Relaxed structures: La2MoO6

In La2MoO6, one Mo atom in 4 was replaced by Co, Cu or Pt. All runs used one cell of 36 atoms, in which the atoms and the lattice relaxed.

Co substituting for Mo in La2MoO6 (I41/acd), 1 in 4, spin-polarized, relaxed in r2SCAN:
{"group": "I-4", "cell": {"a": 5.808, "c": 31.833}, "sites": [["Co", "2a", 0, 0, 0], ["La", "4e", 0, 0, 0.1628], ["La", "4e", 0, 0, 0.3371], ["La", "4f", 0, 0.5, 0.0851], ["La", "4f", 0, 0.5, 0.585], ["Mo", "2b", 0, 0, 0.5], ["Mo", "2c", 0, 0.5, 0.25], ["Mo", "2d", 0, 0.5, 0.75], ["O", "8g", 0.1525, 0.8464, 0.0352], ["O", "8g", 0.1653, 0.1672, 0.5355], ["O", "8g", 0.1663, 0.6683, 0.2144], ["O", "8g", 0.1666, 0.3316, 0.7145], ["O", "8g", 0.243, 0.7506, 0.6236], ["O", "8g", 0.2434, 0.2503, 0.1246]]}

Co substituting for Mo in La2MoO6 (I41/acd), 1 in 4, spin-polarized, relaxed in PBEsol:
{"group": "I-4", "cell": {"a": 5.749, "c": 31.627}, "sites": [["Co", "2a", 0, 0, 0], ["La", "4e", 0, 0, 0.1628], ["La", "4e", 0, 0, 0.337], ["La", "4f", 0, 0.5, 0.0848], ["La", "4f", 0, 0.5, 0.5847], ["Mo", "2b", 0, 0, 0.5], ["Mo", "2c", 0, 0.5, 0.25], ["Mo", "2d", 0, 0.5, 0.75], ["O", "8g", 0.1544, 0.8447, 0.0356], ["O", "8g", 0.1672, 0.1688, 0.5358], ["O", "8g", 0.1682, 0.6702, 0.2142], ["O", "8g", 0.1686, 0.3298, 0.7143], ["O", "8g", 0.244, 0.7507, 0.6236], ["O", "8g", 0.2445, 0.2502, 0.1245]]}

Cu substituting for Mo in La2MoO6 (I41/acd), 1 in 4, spin-polarized, relaxed in r2SCAN:
{"group": "I-4", "cell": {"a": 5.817, "c": 31.871}, "sites": [["Cu", "2a", 0, 0, 0], ["La", "4e", 0, 0, 0.1629], ["La", "4e", 0, 0, 0.3369], ["La", "4f", 0, 0.5, 0.085], ["La", "4f", 0, 0.5, 0.585], ["Mo", "2b", 0, 0, 0.5], ["Mo", "2c", 0, 0.5, 0.25], ["Mo", "2d", 0, 0.5, 0.75], ["O", "8g", 0.1614, 0.8375, 0.0394], ["O", "8g", 0.1665, 0.6679, 0.2145], ["O", "8g", 0.1668, 0.3323, 0.7146], ["O", "8g", 0.1694, 0.1712, 0.534], ["O", "8g", 0.244, 0.7498, 0.6245], ["O", "8g", 0.245, 0.2513, 0.1245]]}

Cu substituting for Mo in La2MoO6 (I41/acd), 1 in 4, spin-polarized, relaxed in PBEsol:
{"group": "I-4", "cell": {"a": 5.754, "c": 31.518}, "sites": [["Cu", "2a", 0, 0, 0], ["La", "4e", 0, 0, 0.1625], ["La", "4e", 0, 0, 0.3373], ["La", "4f", 0, 0.5, 0.0834], ["La", "4f", 0, 0.5, 0.5833], ["Mo", "2b", 0, 0, 0.5], ["Mo", "2c", 0, 0.5, 0.25], ["Mo", "2d", 0, 0.5, 0.75], ["O", "8g", 0.1683, 0.6699, 0.2141], ["O", "8g", 0.1687, 0.3302, 0.7141], ["O", "8g", 0.1699, 0.1716, 0.535], ["O", "8g", 0.1711, 0.8279, 0.0377], ["O", "8g", 0.2441, 0.7503, 0.6239], ["O", "8g", 0.245, 0.2506, 0.1239]]}
